Crystal record: Fe2SnPb3 (Fmm2)

This crystal was built from FeSn2 (I4/mcm) by replacing 75% of the Sn by Pb in an ordered pattern.

How was it computed?
r2SCAN: meta-GGA DFT (VASP), gave the structure
PBEsol: plane-wave DFT (VASP), relaxed for itself
SevenNet-l3i5: machine-learned potential, relaxed for itself

Computing times, on virtual CPUs of a shared Intel Xeon server
Method | k-points | One run
r2SCAN (VASP) | 9×9×9 | not given
PBEsol (VASP) | 9×9×9 | not given
SevenNet-l3i5 | n/a | under 1 s on 1 CPU
PBEsol+DMFT (w2dynamics) | 8×8×8 | 7.1 min on 8 CPUs
One run is the wall time to compute the 6-atom cell from scratch, at fixed geometry with those k-points, plus any analysis of its bands, orbitals and charges, which differs between methods. DMFT's k-points and times are for primitive cells, which can have fewer atoms, and one run covers its bands and all the iterations of its loop.

r2SCAN tends to overstate a metal's moments. The density of states is a broadened average over interpolated bands, and can be 20% or more from the value at the Fermi level itself. Bulk Fe2SnPb3 was computed with parallel spins. At its relaxed geometry under PBEsol, the lower of two antiparallel starts ends within 15 meV per magnetic atom, so the true order is left open. That test may not hold for r2SCAN, which finds much larger moments.

Where are the atoms?
The crystal is orthorhombic (Fmm2). Its primitive cell in extended XYZ format, in Å:
6
Lattice="-3.5157 3.5157 2.7324 3.5157 -3.5157 2.7324 3.4699 3.4699 -2.7324" pbc="T T T"
Fe -0.023 0.023 4.099
Fe -0.023 0.023 1.366
Pb 4.617 1.108 0
Pb -1.153 2.368 2.732
Pb 2.368 1.102 2.732
Sn 1.154 2.315 0

What does the calculation predict?
Property | r2SCAN | PBEsol | SevenNet-l3i5
Formation energy (eV/atom) | 0.251 | 0.219 | 0.267
Spin moment per atom (μB) | 0.92 | 0.73 | n/a
Volume per atom (Å³) | 22.22 | 20.58 | 21.57
Bulk modulus (GPa) | n/a | n/a | 81
Density of states within 0.4 eV of E_F (states/eV per atom) | 0.57 | 0.76 | n/a

It has no band gap in r2SCAN, and the states at the Fermi level are mainly Fe d. Dynamical mean-field theory (PBEsol+DMFT in w2dynamics; U = 6.6 eV and J = 0.82 eV on Fe d) describes the paramagnet at 600 K. Such results depend on U and J. The paramagnet is a metal whose carriers scatter strongly off the large moments of Fe, so no mass enhancement is given. It has unscreened d moments of up to 2.3 μB.

What is known of its stability?
At 0 K, SevenNet-l3i5 finds a vibration that is very soft or unstable. In r2SCAN it is unstable against its elements.